Relaxed structures: Ca3PbF8

In Ca3PbF8, every Ca atom was replaced by Mg or Sr. Each began in the structure of Ca3PbF8, and the atoms and the lattice relaxed within its symmetry.

Sr3PbF8 (Cmmm), held on the lattice of Ca3PbF8, relaxed in PBE (Quantum ESPRESSO):
{"group": "Cmmm", "cell": {"a": 7.965, "b": 11.321, "c": 3.974}, "sites": [["F", "4i", 0, 0.1246, 0], ["F", "4i", 0, 0.3707, 0], ["F", "8q", 0.2459, 0.1266, 0.5], ["Pb", "2c", 0, 0.5, 0.5], ["Sr", "2d", 0, 0, 0.5], ["Sr", "4e", 0.25, 0.25, 0]]}
